Trigonal Ta2VS2Se4 from first principles

The starting structure is a calculated one from the Alexandria database (agm004562591).

Structure relaxed by r2SCAN+rVV10 in the program VASP. Also run on that structure: r2SCAN (VASP). Relaxed separately: rev-vdW-DF2 (VASP).

Computing times, on virtual CPUs of a shared Intel Xeon server
Method | k-points | One run
r2SCAN+rVV10 (VASP) | 10×10×2 | 6.4 min on 16 CPUs
rev-vdW-DF2 (VASP) | 10×10×2 | 2.2 min on 16 CPUs
mBEEF (VASP) | 10×10×2 | 14 min on 2 CPUs
r2SCAN (VASP) | 10×10×2 | 49 min on 2 CPUs
One run is the wall time to compute the 9-atom cell from scratch, at fixed geometry with those k-points, plus any analysis of its bands, orbitals and charges, which differs between methods.

A machine-learned potential finds that this structure, once disturbed, distorts and gains at least 14 meV per atom. r2SCAN+rVV10 tends to overstate a metal's moments. The formation energy's elemental references include the S8 molecule. The density of states is a broadened average over interpolated bands, and can be 20% or more from the value at the Fermi level itself. The spins were started parallel, and another order may lie lower. A review of the runs doubts the spin moment per atom and density of states from r2SCAN+rVV10 (VASP) and mBEEF (VASP), as a missing or small moment may come from starting with too little spin, or none.

Method | Formation energy (eV/atom) | Spin moment per atom (μB) | Volume per atom (Å³) | Density of states at E_F (states/eV per atom)
r2SCAN+rVV10 | −0.937 | 0.12 | 21.48 | 0.57
rev-vdW-DF2 | −0.837 | 0.09 | 21.00 | 0.77
r2SCAN | n/a | 0.29 | n/a | 0.33

It has no band gap in r2SCAN+rVV10, and the states at the Fermi level are mainly Ta d and Se p. The hybrid HSE06 in the program VASP has no result, as it failed a test of convergence.

The crystal is trigonal (P3m1). Its primitive cell in extended XYZ format, in Å:
9
Lattice="3.3807 0 0 -1.6904 2.9278 0 0 0 19.5281" pbc="T T T"
S 0 1.952 11.349
S 0 1.952 14.216
V 0 0 12.784
Se 0 0 4.876
Se 0 0 8.254
Se 0 1.952 1.675
Se 0 1.952 17.826
Ta 0 0 19.512
Ta 0 1.952 6.568